Relaxed structures from a DFT study of Ga on Ti's site in PbTiO3 (P4mm)

They can include metastable forms and reference structures, such as a clean host or a free molecule. Learned potentials proposed many of the starting structures, and made any amorphous part.

A periodic cell (GaO36Pb12Ti11, charge -1), relaxed in r2SCAN:
60
Lattice="7.6846 -3.8423 4.4826 3.8423 7.6846 -4.4826 -3.8423 7.6846 4.4826" pbc="T T T"
Pb 3.875 7.715 -4.359
O 3.841 5.757 -2.811
Ti 5.772 5.776 -2.351
O 1.926 1.921 -0.649
O 1.916 5.748 -0.607
O 5.778 5.789 -0.592
O 1.954 9.607 -0.596
Pb 0.029 3.809 0.125
Pb 3.803 3.818 0.126
Pb 7.686 3.851 0.1
Pb 0.011 7.667 0.097
Pb 3.892 7.725 0.083
Pb 7.637 7.728 0.085
Pb 0.013 11.546 0.092
Pb 3.89 11.478 0.083
O 0.001 9.602 1.649
O 1.92 0.004 1.683
O 5.762 0.002 1.678
O 0.006 1.92 1.681
O 3.835 1.922 1.686
O 7.678 1.916 1.669
O 1.922 3.839 1.685
O 5.769 3.843 1.68
O 9.597 3.842 1.675
O 0.005 5.765 1.675
O 3.85 5.759 1.69
O 7.688 5.759 1.687
O 1.916 7.684 1.681
O 5.763 7.675 1.703
O 3.83 9.601 1.701
O 1.913 11.527 1.685
Ti 5.74 1.922 2.131
Ti 9.602 1.92 2.118
Ti 1.932 5.75 2.134
Ti 5.769 5.756 2.149
Ti 9.623 5.773 2.125
Ti 1.91 9.607 2.136
Ti 5.764 9.609 2.112
Ga 1.92 1.919 2.209
O 5.776 -1.916 3.902
O 5.744 1.924 3.889
O 1.93 5.74 3.892
O -1.91 5.776 3.899
O 5.777 5.76 3.906
O 1.912 9.605 3.895
O 5.754 9.599 3.875
O 1.918 1.922 4.062
Pb 3.78 3.78 4.556
Pb -0.042 7.711 4.608
Pb 3.831 7.689 4.571
O 5.766 3.835 6.147
O 3.832 5.764 6.148
O 5.76 7.687 6.129
O 5.764 0.008 6.174
O 3.852 1.919 6.187
O 1.917 3.853 6.186
O 0.005 5.762 6.174
Ti 5.776 1.921 6.623
Ti 1.918 5.774 6.626
Ti 5.752 5.755 6.56

A periodic cell (GaO36Pb12Ti11, charge +1), relaxed in r2SCAN:
60
Lattice="7.6846 -3.8423 4.4826 3.8423 7.6846 -4.4826 -3.8423 7.6846 4.4826" pbc="T T T"
Pb 3.834 7.706 -4.352
O 3.858 5.821 -2.782
Ti 5.829 5.862 -2.45
O 1.954 1.991 -0.666
O 6.091 6.106 -0.688
O 1.904 5.728 -0.585
O 1.904 9.589 -0.552
Pb 0.028 3.791 0.12
Pb 3.784 3.8 0.073
Pb 7.642 3.853 0.116
Pb 0.049 7.683 0.137
Pb 3.933 7.676 0.086
Pb 3.841 11.534 0.087
Pb 0.01 11.56 0.116
Pb 7.64 7.703 0.288
O 1.938 0.02 1.474
O 5.74 0.003 1.529
O 3.868 1.913 1.497
O 0.008 9.598 1.649
O 3.866 9.572 1.643
O 0.007 1.919 1.742
O 7.649 1.895 1.732
O 1.974 3.791 1.691
O 9.55 3.869 1.683
O -0.012 5.703 1.687
O 3.877 5.778 1.673
O 7.666 5.821 1.66
O 1.899 7.663 1.677
O 5.795 7.673 1.727
O 1.961 11.563 1.676
O 5.778 3.834 1.771
Ga 1.996 1.862 2.116
Ti 5.69 1.859 2.102
Ti 9.575 1.917 2.141
Ti 1.952 5.72 2.12
Ti 1.933 9.615 2.089
Ti 5.741 5.721 2.22
Ti 9.639 5.746 2.176
Ti 5.74 9.632 2.173
O 5.434 -1.61 3.823
O 1.963 9.624 3.844
O 5.439 1.609 3.858
O -1.916 5.729 3.913
O 1.965 5.712 3.87
O 5.721 9.628 3.93
O 2.29 1.548 3.955
O 5.747 5.752 3.974
Pb -0.008 7.747 4.41
Pb 3.841 7.71 4.539
Pb 3.795 3.776 4.583
O 0.011 5.772 5.97
O 5.684 -0.012 6.138
O 5.771 7.708 6.139
O 3.836 1.882 6.208
O 5.745 3.813 6.174
O 1.906 3.851 6.198
O 3.803 5.784 6.211
Ti 5.732 5.781 6.546
Ti 5.781 1.93 6.64
Ti 1.869 5.835 6.553

A periodic cell (GaO36Pb12Ti11, atomic moments summing to 0.9 μB), relaxed in r2SCAN:
60
Lattice="7.6846 -3.8423 4.4826 3.8423 7.6846 -4.4826 -3.8423 7.6846 4.4826" pbc="T T T"
Pb 3.847 7.721 -4.372
O 3.843 5.765 -2.823
Ti 5.774 5.8 -2.389
O 1.939 1.944 -0.66
O 1.916 5.736 -0.618
O 5.827 5.859 -0.625
O 1.943 9.618 -0.604
Pb 0.034 3.806 0.106
Pb 3.808 3.813 0.108
Pb 7.675 3.857 0.091
Pb 0.008 7.665 0.095
Pb 3.876 7.707 0.077
Pb 0.008 11.544 0.086
Pb 3.863 11.522 0.11
Pb 7.607 7.744 0.159
O 1.924 0.004 1.612
O 5.754 -0.002 1.649
O 3.844 1.915 1.626
O 0.004 9.605 1.631
O 0.007 1.921 1.673
O 7.668 1.912 1.669
O 1.938 3.826 1.676
O 5.767 3.845 1.69
O 9.589 3.848 1.667
O 0.004 5.746 1.657
O 3.853 5.766 1.671
O 7.679 5.778 1.666
O 1.908 7.677 1.662
O 5.759 7.678 1.711
O 3.84 9.593 1.671
O 1.934 11.534 1.659
Ga 1.934 1.904 2.147
Ti 5.732 1.912 2.119
Ti 9.594 1.918 2.108
Ti 1.936 5.743 2.12
Ti 9.623 5.768 2.119
Ti 1.914 9.601 2.109
Ti 5.752 9.614 2.139
Ti 5.757 5.752 2.157
O 5.734 -1.876 3.884
O 5.688 1.876 3.882
O -1.881 5.738 3.89
O 1.934 5.741 3.878
O 5.767 5.76 3.912
O 1.925 9.6 3.867
O 5.735 9.602 3.898
O 2.033 1.793 4.01
Pb 3.801 3.798 4.56
Pb -0.031 7.719 4.559
Pb 3.827 7.693 4.568
O 5.747 0.005 6.146
O 5.767 3.829 6.148
O 0.009 5.753 6.113
O 3.83 5.762 6.147
O 5.759 7.69 6.119
O 3.846 1.913 6.195
O 1.915 3.844 6.178
Ti 5.753 5.763 6.549
Ti 5.782 1.92 6.615
Ti 1.918 5.783 6.606

A periodic cell (GaO69Pb23Ti22, charge -1), relaxed in r2SCAN:
115
Lattice="-11.5269 3.8423 0 0 -11.5269 4.4826 -3.8423 7.6846 8.9651" pbc="T T T"
Pb -11.493 3.874 0.133
O -3.842 -1.926 1.679
O -9.607 0.004 1.681
O -5.761 -0.001 1.677
O -1.925 -0.004 1.688
O -11.528 1.914 1.689
O -7.684 1.914 1.687
O -3.836 1.918 1.683
O -9.605 3.844 1.694
Ti -9.608 -1.918 2.125
Ti -5.764 -1.92 2.131
Ti -1.92 -1.923 2.139
Ti -9.605 1.938 2.143
Ti -5.76 1.922 2.135
Ti -1.902 1.92 2.142
O -9.607 -5.768 3.839
O -5.764 -5.765 3.883
O -1.931 -5.76 3.892
O -9.609 -1.922 3.882
O -5.757 -1.915 3.886
O -1.929 -1.928 3.894
O -9.606 1.934 3.903
O -5.754 1.914 3.89
O -1.905 1.92 3.902
O -9.604 5.767 4.067
Pb -7.721 -7.655 4.616
Pb -3.843 -7.686 4.592
Pb -11.5 -3.877 4.613
Pb -7.722 -3.874 4.612
Pb -3.852 -3.844 4.588
Pb -11.531 0.001 4.59
Pb -7.685 0.002 4.585
Pb -3.834 -0.001 4.586
Pb -3.844 3.845 4.586
Pb -11.476 3.892 4.575
Pb -7.733 3.894 4.574
O -5.757 -7.686 6.167
O -1.927 -7.687 6.167
O -11.523 -5.764 6.176
O -7.688 -5.763 6.174
O -3.849 -5.762 6.159
O -9.606 -3.847 6.17
O -5.759 -3.84 6.165
O -1.925 -3.841 6.158
O -11.532 -1.918 6.164
O -7.686 -1.916 6.162
O -3.842 -1.919 6.157
O -9.608 -0.011 6.16
O -5.764 0.003 6.154
O -11.524 1.913 6.168
O -7.692 1.914 6.164
O -3.849 1.922 6.156
O -13.455 3.848 6.168
O -9.607 3.83 6.196
O -5.758 3.847 6.167
O -11.538 5.763 6.198
O -7.674 5.762 6.199
O -13.455 7.68 6.165
Ti -5.785 -5.764 6.618
Ti -1.926 -5.765 6.612
Ti -9.608 -1.943 6.616
Ti -5.767 -1.918 6.612
Ti -1.915 -1.914 6.608
Ti -9.607 1.908 6.622
Ti -5.774 1.931 6.604
Ti -13.459 5.767 6.624
Ti -9.605 5.763 6.606
Ti -5.753 5.763 6.631
Ga -9.605 -5.765 6.699
O -5.781 -5.764 8.379
O -13.458 -1.92 8.367
O -9.604 -1.941 8.378
O -5.761 -1.912 8.367
O -13.448 1.925 8.368
O -9.603 1.906 8.38
O -5.771 1.924 8.364
O -13.462 5.769 8.382
O -9.604 5.761 8.372
O -5.757 5.754 8.388
O -13.444 9.599 8.365
Pb -11.476 -3.895 9.054
Pb -7.74 -3.897 9.055
Pb -3.861 -3.846 9.057
Pb -11.527 -0.018 9.058
Pb -7.685 -0.014 9.067
Pb -3.854 0.007 9.055
Pb -11.524 3.848 9.053
Pb -7.682 3.841 9.066
Pb -3.842 3.853 9.072
Pb -11.526 7.695 9.068
Pb -7.676 7.686 9.072
O -3.837 -5.764 10.637
O -11.52 -1.916 10.648
O -3.851 -1.921 10.618
O -13.448 -0.008 10.619
O -9.605 0.001 10.64
O -5.766 -0.002 10.638
O -11.524 1.922 10.62
O -7.686 1.92 10.642
O -3.847 1.921 10.642
O -13.451 3.847 10.62
O -9.606 3.842 10.637
O -5.766 3.838 10.645
O -11.528 5.764 10.637
O -5.757 -3.85 10.65
O -9.605 -3.834 10.681
O -7.69 -1.914 10.654
Ti -13.438 -1.929 11.087
Ti -9.605 -1.914 11.116
Ti -5.773 -1.931 11.093
Ti -13.451 1.918 11.053
Ti -9.608 1.921 11.09
Ti -5.766 1.918 11.103
O -9.598 -1.92 12.872
O -5.768 -1.932 12.851

A periodic cell (GaO69Pb23Ti22, charge +1), relaxed in r2SCAN:
115
Lattice="-11.5269 3.8423 0 0 -11.5269 4.4826 -3.8423 7.6846 8.9651" pbc="T T T"
Pb -11.517 3.877 0.125
O -7.679 1.94 1.525
O -9.569 3.838 1.52
O -3.837 -1.911 1.712
O -9.581 0.031 1.737
O -1.932 0.009 1.724
O -5.779 0.03 1.75
O -11.497 1.956 1.769
O -3.858 1.951 1.755
Ti -9.538 2.01 2.09
Ti -5.812 1.985 2.078
Ti -9.602 -1.898 2.159
Ti -5.76 -1.904 2.16
Ti -1.908 -1.909 2.179
Ti -1.882 1.914 2.191
O -9.624 -5.738 3.825
O -6.075 2.241 3.835
O -5.733 -5.736 3.875
O -1.888 -5.733 3.923
O -9.617 -1.933 3.917
O -5.747 -1.922 3.918
O -1.95 -1.902 3.939
O -1.904 1.917 3.946
O -9.309 2.233 3.855
O -9.237 5.385 3.981
Pb -7.709 -7.65 4.434
Pb -3.872 3.836 4.54
Pb -3.8 -7.698 4.577
Pb -7.723 -3.861 4.574
Pb -3.866 -3.874 4.608
Pb -11.556 -0.055 4.626
Pb -7.69 0.009 4.583
Pb -3.811 -0.048 4.597
Pb -11.449 3.858 4.579
Pb -11.471 -3.905 4.654
Pb -7.719 3.87 4.765
O -5.774 -7.686 6.001
O -7.671 -5.786 6.001
O -5.789 0.027 6.149
O -7.692 1.983 6.14
O -3.866 1.961 6.145
O -5.833 3.848 6.125
O -13.426 7.676 6.114
O -1.893 -7.697 6.188
O -3.855 -5.792 6.219
O -9.575 -3.885 6.234
O -5.769 -3.867 6.227
O -1.911 -3.846 6.172
O -11.511 -1.908 6.173
O -7.683 -1.915 6.167
O -3.848 -1.909 6.155
O -9.576 0.013 6.183
O -11.507 1.946 6.184
O -13.473 3.844 6.164
O -9.562 3.834 6.22
O -11.504 5.742 6.165
O -7.669 5.726 6.213
O -11.488 -5.799 6.257
Ga -9.533 -5.833 6.626
Ti -5.838 -5.822 6.558
Ti -1.928 -5.784 6.628
Ti -9.586 -1.964 6.637
Ti -5.778 -1.941 6.613
Ti -1.921 -1.919 6.612
Ti -5.746 1.91 6.635
Ti -13.447 5.764 6.587
Ti -9.622 1.89 6.676
Ti -9.609 5.782 6.655
Ti -5.738 5.785 6.658
O -6.061 -6.056 8.321
O -13.455 5.788 8.342
O -13.482 9.569 8.336
O -13.414 -1.956 8.387
O -9.595 -1.931 8.392
O -5.76 -1.911 8.367
O -13.477 1.9 8.372
O -9.595 1.898 8.429
O -5.753 1.923 8.386
O -9.611 5.795 8.411
O -5.727 5.765 8.41
Pb -7.695 -3.904 9.04
Pb -11.538 -3.821 9.077
Pb -3.826 -3.815 9.064
Pb -11.506 -0.008 9.074
Pb -7.661 -0.008 9.083
Pb -3.84 0.027 9.063
Pb -11.52 3.869 9.083
Pb -7.665 3.868 9.101
Pb -3.814 3.879 9.118
Pb -11.528 7.675 9.057
Pb -7.682 7.717 9.128
O -3.861 -5.813 10.611
O -9.578 -3.866 10.623
O -5.765 -3.871 10.629
O -11.516 -1.946 10.637
O -7.667 -1.93 10.635
O -3.85 -1.943 10.591
O -13.465 -0.017 10.61
O -11.524 1.915 10.635
O -13.454 3.858 10.621
O -9.602 3.854 10.646
O -9.593 -0.008 10.659
O -5.748 0.003 10.669
O -7.662 1.93 10.661
O -3.832 1.94 10.658
O -5.748 3.858 10.682
O -11.527 5.763 10.666
Ti -13.449 1.939 11.04
Ti -13.454 -1.937 11.065
Ti -9.574 -1.927 11.087
Ti -5.762 -1.922 11.091
Ti -9.586 1.935 11.084
Ti -5.745 1.931 11.127
O -9.555 -1.964 12.841
O -5.752 -1.935 12.849

A periodic cell (GaO69Pb23Ti22, atomic moments summing to 0.9 μB), relaxed in r2SCAN:
115
Lattice="-11.5269 3.8423 0 0 -11.5269 4.4826 -3.8423 7.6846 8.9651" pbc="T T T"
Pb -11.496 3.875 0.133
O -3.84 -1.92 1.677
O -9.605 0.006 1.682
O -5.758 0.001 1.672
O -1.923 0.001 1.687
O -11.524 1.922 1.692
O -7.68 1.921 1.682
O -3.833 1.922 1.682
O -9.6 3.845 1.675
Ti -9.607 -1.911 2.13
Ti -5.761 -1.916 2.132
Ti -1.918 -1.918 2.137
Ti -9.601 1.945 2.138
Ti -5.756 1.924 2.135
Ti -1.899 1.921 2.147
O -9.608 -5.76 3.836
O -5.766 -5.761 3.882
O -1.925 -5.757 3.895
O -9.611 -1.929 3.888
O -5.751 -1.912 3.889
O -1.93 -1.925 3.895
O -5.755 1.915 3.891
O -1.906 1.921 3.906
O -9.596 1.96 3.898
O -9.568 5.72 4.059
Pb -7.718 -7.65 4.611
Pb -3.843 -7.685 4.595
Pb -11.495 -3.876 4.62
Pb -7.72 -3.871 4.609
Pb -3.847 -3.844 4.59
Pb -11.528 -0.004 4.6
Pb -7.682 0.007 4.596
Pb -3.838 0.001 4.59
Pb -3.857 3.842 4.588
Pb -11.474 3.895 4.58
Pb -7.76 3.915 4.572
O -5.759 0.004 6.149
O -13.443 7.685 6.149
O -5.759 -7.683 6.162
O -1.921 -7.686 6.161
O -11.52 -5.764 6.177
O -7.687 -5.762 6.157
O -3.846 -5.76 6.165
O -9.602 -3.847 6.169
O -5.76 -3.839 6.159
O -1.919 -3.839 6.154
O -11.527 -1.916 6.159
O -7.684 -1.914 6.166
O -3.839 -1.918 6.154
O -9.607 -0.005 6.158
O -11.522 1.925 6.168
O -7.689 1.912 6.173
O -3.846 1.928 6.153
O -13.453 3.849 6.167
O -9.604 3.835 6.198
O -5.755 3.85 6.169
O -11.534 5.766 6.192
O -7.674 5.767 6.2
Ti -5.787 -5.761 6.613
Ti -1.922 -5.766 6.611
Ti -9.604 -1.943 6.617
Ti -5.764 -1.919 6.608
Ti -1.913 -1.912 6.607
Ti -9.603 1.911 6.626
Ti -5.774 1.935 6.605
Ti -13.458 5.768 6.613
Ti -9.606 5.771 6.612
Ti -5.755 5.763 6.63
Ga -9.604 -5.764 6.687
O -5.797 -5.767 8.373
O -13.44 -1.927 8.369
O -9.607 -1.94 8.378
O -5.761 -1.915 8.366
O -13.451 1.921 8.368
O -9.601 1.905 8.388
O -5.77 1.922 8.366
O -13.464 5.773 8.375
O -9.608 5.77 8.376
O -5.755 5.755 8.389
O -13.445 9.6 8.36
Pb -11.497 -3.87 9.073
Pb -7.733 -3.891 9.06
Pb -3.858 -3.84 9.066
Pb -11.522 -0.008 9.06
Pb -7.679 -0.005 9.069
Pb -3.851 0.011 9.06
Pb -7.679 3.85 9.072
Pb -11.52 3.857 9.06
Pb -3.839 3.856 9.076
Pb -11.526 7.695 9.077
Pb -7.676 7.691 9.076
O -3.838 -5.763 10.634
O -5.761 -3.847 10.639
O -11.522 -1.921 10.638
O -3.847 -1.92 10.615
O -13.446 -0.003 10.615
O -9.606 0.002 10.639
O -5.763 0.001 10.637
O -11.523 1.925 10.623
O -7.683 1.922 10.641
O -3.845 1.926 10.641
O -9.604 3.846 10.635
O -5.763 3.843 10.642
O -13.45 3.853 10.615
O -11.527 5.766 10.644
O -9.604 -3.832 10.664
O -7.686 -1.918 10.65
Ti -13.449 1.928 11.045
Ti -13.445 -1.923 11.082
Ti -9.601 -1.91 11.106
Ti -5.768 -1.928 11.088
Ti -9.604 1.926 11.087
Ti -5.763 1.923 11.103
O -5.758 -1.928 12.847
O -9.6 -1.922 12.865

A periodic cell (GaO36Pb12Ti11, charge +1), relaxed in HSE06:
60
Lattice="7.6846 -3.8423 4.4826 3.8423 7.6846 -4.4826 -3.8423 7.6846 4.4826" pbc="T T T"
Pb 3.847 7.7 -4.314
O 3.861 5.826 -2.779
Ti 5.833 5.864 -2.427
O 1.951 1.981 -0.697
O 6.093 6.108 -0.712
O 1.904 5.728 -0.617
O 1.896 9.597 -0.595
Pb 3.79 3.793 0.11
Pb 7.64 3.856 0.147
Pb 3.932 7.675 0.117
Pb 3.833 11.547 0.122
Pb 0.029 3.787 0.157
Pb 0.052 7.689 0.16
Pb 0.01 11.565 0.151
Pb 7.626 7.71 0.334
O 1.943 0.012 1.468
O 5.741 0.003 1.525
O 3.884 1.912 1.489
O 7.656 5.839 1.629
O 0.008 9.599 1.643
O 3.865 9.571 1.639
O 7.65 1.892 1.729
O 1.979 3.785 1.698
O 9.539 3.873 1.686
O -0.013 5.695 1.683
O 3.875 5.78 1.673
O 1.899 7.662 1.665
O 5.801 7.673 1.716
O 1.963 11.565 1.673
O 0.002 1.919 1.753
O 5.779 3.834 1.769
Ga 2.019 1.849 2.135
Ti 5.693 1.852 2.122
Ti 9.574 1.915 2.149
Ti 1.951 5.721 2.124
Ti 1.931 9.617 2.091
Ti 5.732 5.715 2.217
Ti 9.636 5.741 2.173
Ti 5.734 9.641 2.178
O 5.415 -1.589 3.793
O 5.438 1.607 3.833
O 1.966 5.718 3.832
O 1.96 9.622 3.804
O 2.349 1.496 3.948
O -1.915 5.735 3.864
O 5.744 5.749 3.933
O 5.715 9.63 3.894
Pb -0.004 7.743 4.43
Pb 3.797 3.784 4.625
Pb 3.839 7.712 4.578
O 0.008 5.773 5.969
O 5.659 -0.013 6.108
O 5.776 7.709 6.139
O 3.834 1.875 6.2
O 5.746 3.814 6.165
O 1.902 3.853 6.199
O 3.801 5.787 6.215
Ti 5.783 1.935 6.63
Ti 1.86 5.848 6.571
Ti 5.73 5.786 6.556

A periodic cell (GaO36Pb12Ti11, net moment 1 μB), relaxed in HSE06:
60
Lattice="7.6846 -3.8423 4.4826 3.8423 7.6846 -4.4826 -3.8423 7.6846 4.4826" pbc="T T T"
Pb 3.853 7.715 -4.335
O 3.848 5.771 -2.812
Ti 5.781 5.802 -2.377
O 1.935 1.939 -0.684
O 5.842 5.866 -0.653
O 1.932 9.616 -0.653
O 1.92 5.753 -0.649
Pb 0.026 3.81 0.124
Pb 3.813 3.815 0.137
Pb 7.667 3.863 0.121
Pb 0.012 7.669 0.126
Pb 3.866 7.69 0.111
Pb 0.007 11.546 0.119
Pb 3.859 11.524 0.15
Pb 7.579 7.768 0.254
O 1.932 -0.008 1.589
O 5.76 -0.002 1.64
O 3.863 1.915 1.595
O 7.667 5.817 1.631
O 0.004 9.605 1.636
O 1.94 11.534 1.646
O 0.007 1.924 1.676
O 7.668 1.918 1.676
O 1.941 3.822 1.667
O 5.772 3.844 1.693
O 9.579 3.856 1.667
O 0.002 5.742 1.655
O 3.849 5.77 1.677
O 1.911 7.675 1.662
O 5.762 7.682 1.723
O 3.842 9.592 1.67
Ga 1.957 1.893 2.124
Ti 5.73 1.904 2.136
Ti 9.595 1.921 2.115
Ti 1.931 5.733 2.132
Ti 9.625 5.768 2.113
Ti 1.914 9.604 2.112
Ti 5.745 5.742 2.159
Ti 5.741 9.627 2.164
O 5.706 -1.86 3.848
O -1.882 5.733 3.844
O 1.933 5.728 3.846
O 1.927 9.613 3.829
O 5.671 1.867 3.857
O 5.76 5.743 3.876
O 5.729 9.62 3.879
O 2.117 1.723 3.993
Pb 3.814 3.813 4.602
Pb -0.015 7.707 4.572
Pb 3.829 7.697 4.6
O 5.708 0.006 6.098
O 5.765 3.829 6.146
O 0.007 5.74 6.094
O 5.763 7.692 6.126
O 3.838 1.906 6.205
O 1.915 3.841 6.174
O 3.828 5.76 6.156
Ti 5.788 1.923 6.612
Ti 1.908 5.79 6.612
Ti 5.753 5.767 6.567

A periodic cell (GaO36Pb12Ti11, charge -1), relaxed in HSE06:
60
Lattice="7.6846 -3.8423 4.4826 3.8423 7.6846 -4.4826 -3.8423 7.6846 4.4826" pbc="T T T"
Pb 3.878 7.722 -4.328
O 3.843 5.76 -2.815
Ti 5.775 5.769 -2.346
O 1.926 1.921 -0.683
O 1.92 5.749 -0.641
O 5.776 5.785 -0.627
O 1.951 9.607 -0.631
Pb 7.685 3.851 0.141
Pb 0.015 7.673 0.132
Pb 3.898 7.74 0.117
Pb 7.628 7.738 0.117
Pb 0.016 11.542 0.127
Pb 3.897 11.47 0.113
Pb 0.031 3.805 0.159
Pb 3.8 3.814 0.164
O 0 9.603 1.646
O 1.919 -0.004 1.677
O 5.762 0.001 1.676
O -0.004 1.92 1.673
O 3.841 1.921 1.682
O 7.681 1.917 1.664
O 1.919 3.847 1.678
O 5.767 3.841 1.678
O 9.601 3.841 1.671
O 0.005 5.764 1.671
O 3.849 5.76 1.686
O 7.683 5.76 1.68
O 1.917 7.686 1.675
O 5.762 7.672 1.703
O 3.829 9.604 1.703
O 1.916 11.525 1.679
Ti 5.744 1.92 2.137
Ti 9.604 1.92 2.125
Ti 1.933 5.756 2.14
Ti 9.615 5.773 2.132
Ti 1.91 9.606 2.138
Ti 5.764 9.607 2.125
Ga 1.917 1.92 2.225
Ti 5.768 5.754 2.153
O 5.755 9.598 3.846
O 5.772 -1.915 3.865
O 5.748 1.923 3.855
O 1.929 5.742 3.858
O -1.908 5.773 3.861
O 5.773 5.759 3.871
O 1.911 9.606 3.859
O 1.919 1.923 4.056
Pb 3.772 3.774 4.585
Pb -0.042 7.714 4.644
Pb 3.829 7.691 4.607
O 5.769 3.831 6.139
O 3.832 5.765 6.141
O 5.762 7.687 6.123
O 5.764 0.007 6.17
O 3.851 1.919 6.185
O 1.917 3.851 6.185
O 0.006 5.762 6.171
Ti 5.775 1.921 6.624
Ti 1.921 5.773 6.628
Ti 5.751 5.751 6.567

A periodic cell (GaO36Pb12Ti11, net moment 1 μB), relaxed in HSE06:
60
Lattice="7.6846 -3.8423 4.4826 3.8423 7.6846 -4.4826 -3.8423 7.6846 4.4826" pbc="T T T"
Pb 3.885 7.708 -4.328
O 3.863 5.735 -2.82
Ti 5.764 5.78 -2.355
O 1.941 1.921 -0.674
O 1.93 5.765 -0.658
O 5.794 5.763 -0.639
O 2.036 9.652 -0.647
Pb 0.03 3.834 0.097
Pb 3.807 3.825 0.144
Pb 7.672 3.848 0.144
Pb 0.011 7.658 0.128
Pb 3.846 7.696 0.139
Pb 0.041 11.53 0.116
Pb 7.681 7.676 0.172
Pb 3.931 11.432 0.257
O -0.008 1.931 1.597
O 1.908 3.862 1.614
O 0.003 5.766 1.64
O 1.971 11.508 1.633
O 1.927 0.006 1.704
O 5.74 -0.001 1.684
O 3.82 1.94 1.707
O 7.677 1.909 1.667
O 5.775 3.849 1.688
O 9.612 3.847 1.667
O 3.84 5.755 1.707
O 7.687 5.781 1.675
O 1.921 7.678 1.696
O 5.757 7.68 1.699
O 0.014 9.611 1.652
O 3.842 9.597 1.735
Ti 5.727 1.932 2.145
Ti 9.606 1.92 2.108
Ti 1.916 5.728 2.145
Ti 9.648 5.775 2.112
Ga 1.891 1.956 2.153
Ti 5.754 5.75 2.165
Ti 1.904 9.581 2.159
Ti 5.786 9.581 2.186
O 5.728 -1.884 3.869
O 5.75 1.944 3.86
O -1.86 5.725 3.852
O 1.866 5.652 3.866
O 5.766 5.75 3.881
O 1.897 9.61 3.876
O 5.768 9.567 3.903
O 1.715 2.124 4.001
Pb 3.811 3.811 4.611
Pb -0.044 7.716 4.635
Pb 3.837 7.696 4.626
O 5.751 0.01 6.117
O 0.008 5.72 6.113
O 5.757 7.68 6.129
O 3.841 1.924 6.192
O 1.9 3.835 6.229
O 5.778 3.834 6.15
O 3.825 5.752 6.162
Ti 5.79 1.915 6.616
Ti 1.926 5.788 6.634
Ti 5.765 5.758 6.579

A periodic cell (GaO36Pb12Ti11, charge +1), relaxed in DD-RSH-CAM:
60
Lattice="7.6846 -3.8423 4.4826 3.8423 7.6846 -4.4826 -3.8423 7.6846 4.4826" pbc="T T T"
Pb 3.851 7.696 -4.295
O 3.862 5.827 -2.778
Ti 5.836 5.865 -2.421
O 1.957 1.979 -0.71
O 6.096 6.112 -0.72
O 1.904 5.729 -0.629
O 1.889 9.6 -0.613
Pb 3.786 3.787 0.13
Pb 3.929 7.673 0.135
Pb 3.827 11.556 0.14
Pb 0.032 3.784 0.174
Pb 7.639 3.851 0.162
Pb 0.054 7.695 0.173
Pb 0.01 11.568 0.166
Pb 7.625 7.71 0.338
O 1.944 0.007 1.472
O 5.742 0.004 1.53
O 3.887 1.91 1.491
O 7.653 5.843 1.62
O 0.01 9.6 1.641
O 3.865 9.572 1.641
O -0.003 1.917 1.749
O 7.65 1.892 1.727
O 1.98 3.785 1.697
O 9.537 3.871 1.688
O -0.013 5.696 1.682
O 3.873 5.781 1.681
O 1.901 7.664 1.661
O 5.803 7.672 1.707
O 1.966 11.566 1.673
O 5.779 3.834 1.77
Ga 2.024 1.842 2.14
Ti 5.692 1.85 2.126
Ti 1.949 5.724 2.124
Ti 1.933 9.617 2.09
Ti 9.574 1.915 2.15
Ti 5.731 5.716 2.213
Ti 9.631 5.742 2.167
Ti 5.735 9.641 2.172
O 5.409 -1.584 3.781
O 5.435 1.604 3.823
O -1.914 5.733 3.844
O 1.96 5.722 3.82
O 1.956 9.618 3.79
O 2.368 1.475 3.94
O 5.749 5.752 3.916
O 5.718 9.626 3.876
Pb -0.004 7.743 4.446
Pb 3.798 3.792 4.644
Pb 3.837 7.712 4.594
O 0.007 5.774 5.974
O 5.652 -0.012 6.1
O 5.777 7.71 6.142
O 3.833 1.874 6.192
O 5.745 3.816 6.164
O 1.902 3.853 6.197
O 3.802 5.789 6.213
Ti 5.781 1.934 6.622
Ti 5.732 5.787 6.555
Ti 1.858 5.851 6.574

A periodic cell (GaO36Pb12Ti11, net moment 1 μB), relaxed in DD-RSH-CAM:
60
Lattice="7.6846 -3.8423 4.4826 3.8423 7.6846 -4.4826 -3.8423 7.6846 4.4826" pbc="T T T"
Pb 3.85 7.705 -4.337
O 3.84 5.77 -2.823
Ti 5.765 5.797 -2.378
O 1.941 1.938 -0.676
O 1.922 5.763 -0.663
O 5.801 5.823 -0.672
O 1.927 9.614 -0.661
Pb 0.019 3.82 0.134
Pb 3.82 3.818 0.139
Pb 7.667 3.859 0.137
Pb 0.015 7.671 0.14
Pb 0.004 11.538 0.13
Pb 3.843 7.669 0.152
Pb 7.62 7.729 0.23
Pb 3.836 11.543 0.18
O 1.931 -0.006 1.597
O 3.859 1.918 1.603
O 7.672 5.796 1.644
O 0.006 9.607 1.646
O 1.938 11.532 1.639
O 5.758 -0.004 1.657
O 0.001 1.923 1.654
O 7.671 1.914 1.672
O 1.938 3.83 1.655
O 5.769 3.853 1.688
O 9.585 3.853 1.663
O 0 5.742 1.664
O 3.849 5.766 1.68
O 1.913 7.674 1.664
O 5.755 7.682 1.72
O 3.844 9.596 1.675
Ga 1.943 1.904 2.056
Ti 5.739 1.916 2.132
Ti 9.593 1.922 2.114
Ti 1.927 5.733 2.133
Ti 9.625 5.763 2.117
Ti 1.919 9.603 2.115
Ti 5.753 5.752 2.161
Ti 5.749 9.618 2.165
O 5.725 -1.884 3.832
O 5.713 1.902 3.838
O -1.879 5.724 3.832
O 1.925 5.733 3.836
O 1.929 9.61 3.817
O 2.048 1.789 3.941
O 5.764 5.743 3.869
O 5.732 9.612 3.872
Pb 3.84 3.836 4.64
Pb -0.008 7.705 4.589
Pb 3.828 7.701 4.617
O 5.732 0.004 6.112
O 5.768 3.834 6.15
O 0.005 5.744 6.108
O 5.761 7.689 6.133
O 3.838 1.915 6.205
O 1.914 3.836 6.175
O 3.839 5.759 6.156
Ti 5.777 1.92 6.611
Ti 1.917 5.779 6.612
Ti 5.762 5.77 6.585
